Relaxed structures: Cd2Zn2SSe3

In Cd2Zn2SSe3, every Zn atom was replaced by Mg or Hg. Each began in the structure of Cd2Zn2SSe3, and the atoms and the lattice relaxed within its symmetry.

Cd2Zn2SSe3 (P3m1), relaxed in HSE06:
{"group": "P3m1", "cell": {"a": 4.133, "c": 13.608}, "sites": [["Cd", "1a", 0, 0, 0.2583], ["Cd", "1c", "2/3", "1/3", 0.9858], ["S", "1a", 0, 0, 0.9221], ["Se", "1a", 0, 0, 0.453], ["Se", "1c", "2/3", "1/3", 0.1805], ["Se", "1c", "2/3", "1/3", 0.6921], ["Zn", "1a", 0, 0, 0.7496], ["Zn", "1c", "2/3", "1/3", 0.5104]]}

Cd2Zn2SSe3 (P3m1), relaxed in LDA:
{"group": "P3m1", "cell": {"a": 4.03, "c": 13.339}, "sites": [["Cd", "1a", 0, 0, 0.2596], ["Cd", "1c", "2/3", "1/3", 0.986], ["S", "1a", 0, 0, 0.921], ["Se", "1a", 0, 0, 0.4536], ["Se", "1c", "2/3", "1/3", 0.1799], ["Se", "1c", "2/3", "1/3", 0.6918], ["Zn", "1a", 0, 0, 0.7491], ["Zn", "1c", "2/3", "1/3", 0.5106]]}

Cd2Mg2SSe3 (P3m1), relaxed in r2SCAN+D3(BJ):
{"group": "P3m1", "cell": {"a": 4.214, "c": 13.65}, "sites": [["Cd", "1a", 0, 0, 0.2528], ["Cd", "1c", "2/3", "1/3", 0.9884], ["Mg", "1a", 0, 0, 0.7527], ["Mg", "1c", "2/3", "1/3", 0.5051], ["S", "1a", 0, 0, 0.9312], ["Se", "1a", 0, 0, 0.4463], ["Se", "1c", "2/3", "1/3", 0.1822], ["Se", "1c", "2/3", "1/3", 0.693]]}

Cd2Hg2SSe3 (P3m1), relaxed in HSE06:
{"group": "P3m1", "cell": {"a": 4.313, "c": 14.078}, "sites": [["Cd", "1a", 0, 0, 0.2464], ["Cd", "1c", "2/3", "1/3", 0.9928], ["Hg", "1a", 0, 0, 0.7584], ["Hg", "1c", "2/3", "1/3", 0.502], ["S", "1a", 0, 0, 0.9411], ["Se", "1a", 0, 0, 0.4361], ["Se", "1c", "2/3", "1/3", 0.1826], ["Se", "1c", "2/3", "1/3", 0.6921]]}

Cd2Hg2SSe3 (P3m1), relaxed in LDA:
{"group": "P3m1", "cell": {"a": 4.221, "c": 13.814}, "sites": [["Cd", "1a", 0, 0, 0.2461], ["Cd", "1c", "2/3", "1/3", 0.993], ["Hg", "1a", 0, 0, 0.7596], ["Hg", "1c", "2/3", "1/3", 0.502], ["S", "1a", 0, 0, 0.9421], ["Se", "1a", 0, 0, 0.435], ["Se", "1c", "2/3", "1/3", 0.1823], ["Se", "1c", "2/3", "1/3", 0.6916]]}

Cd2Hg2SSe3 (P3m1), relaxed in r2SCAN+D3(BJ):
{"group": "P3m1", "cell": {"a": 4.286, "c": 14.007}, "sites": [["Cd", "1a", 0, 0, 0.246], ["Cd", "1c", "2/3", "1/3", 0.9927], ["Hg", "1a", 0, 0, 0.7593], ["Hg", "1c", "2/3", "1/3", 0.5021], ["S", "1a", 0, 0, 0.9422], ["Se", "1a", 0, 0, 0.4352], ["Se", "1c", "2/3", "1/3", 0.1823], ["Se", "1c", "2/3", "1/3", 0.692]]}
